Relaxed structures: Sr3MgPtO6

A uniaxial stress strained Sr3MgPtO6 along [1-100]. Positive strain is tensile. The atoms and the rest of the lattice relaxed, so that the only stress is the imposed one.

Sr3MgPtO6 (R-3c), relaxed in LDA (VASP):
{"group": "R-3c", "cell": {"a": 9.477, "c": 11.011}, "sites": [["Mg", "6a", 0, 0, 0.25], ["O", "36f", 0.0207, 0.173, 0.3838], ["Pt", "6b", 0, 0, 0], ["Sr", "18e", 0, 0.3652, 0.25]]}

Sr3MgPtO6 (R-3c), -1.6% uniaxial strain along [1-100], relaxed in LDA (VASP):
{"group": "C2/c", "cell": {"a": 9.111, "b": 9.53, "c": 6.531, "beta": 91.76}, "sites": [["Mg", "4e", 0, 0.2509, 0.25], ["O", "8f", 0.057, 0.3472, 0.5359], ["O", "8f", 0.1232, 0.0887, 0.4031], ["O", "8f", 0.2221, 0.3164, 0.2096], ["Pt", "4d", 0.25, 0.25, 0.5], ["Sr", "4e", 0, 0.1149, 0.75], ["Sr", "8f", 0.183, 0.4328, 0.8845]]}

Sr3MgPtO6 (R-3c), -0.8% uniaxial strain along [1-100], relaxed in LDA (VASP):
{"group": "C2/c", "cell": {"a": 9.133, "b": 9.504, "c": 6.559, "beta": 92.31}, "sites": [["Mg", "4e", 0, 0.2505, 0.25], ["O", "8f", 0.0573, 0.347, 0.536], ["O", "8f", 0.1233, 0.088, 0.4038], ["O", "8f", 0.2212, 0.3161, 0.2102], ["Pt", "4d", 0.25, 0.25, 0.5], ["Sr", "4e", 0, 0.1151, 0.75], ["Sr", "8f", 0.1828, 0.4327, 0.8846]]}

Sr3MgPtO6 (R-3c), +0.8% uniaxial strain along [1-100], relaxed in LDA (VASP):
{"group": "C2/c", "cell": {"a": 9.179, "b": 9.453, "c": 6.618, "beta": 93.38}, "sites": [["Mg", "4e", 0, 0.2495, 0.25], ["O", "8f", 0.058, 0.3467, 0.5362], ["O", "8f", 0.1235, 0.0867, 0.4052], ["O", "8f", 0.2194, 0.3155, 0.2113], ["Pt", "4d", 0.25, 0.25, 0.5], ["Sr", "4e", 0, 0.1153, 0.75], ["Sr", "8f", 0.1824, 0.4326, 0.885]]}

Sr3MgPtO6 (R-3c), +1.6% uniaxial strain along [1-100], relaxed in LDA (VASP):
{"group": "C2/c", "cell": {"a": 9.204, "b": 9.429, "c": 6.648, "beta": 93.9}, "sites": [["Mg", "4e", 0, 0.249, 0.25], ["O", "8f", 0.0583, 0.3466, 0.5364], ["O", "8f", 0.1235, 0.086, 0.4059], ["O", "8f", 0.2186, 0.3152, 0.2119], ["Pt", "4d", 0.25, 0.25, 0.5], ["Sr", "4e", 0, 0.1155, 0.75], ["Sr", "8f", 0.1821, 0.4325, 0.8853]]}

Sr3MgPtO6 (R-3c), +1.6% uniaxial strain along [1-100], other dimensions held, relaxed in LDA (VASP):
{"group": "C2/c", "cell": {"a": 9.208, "b": 9.477, "c": 6.662, "beta": 93.7}, "sites": [["Mg", "4e", 0, 0.2493, 0.25], ["O", "8f", 0.0584, 0.3464, 0.5364], ["O", "8f", 0.1237, 0.0867, 0.4056], ["O", "8f", 0.219, 0.3154, 0.2124], ["Pt", "4d", 0.25, 0.25, 0.5], ["Sr", "4e", 0, 0.1149, 0.75], ["Sr", "8f", 0.1821, 0.4323, 0.8858]]}
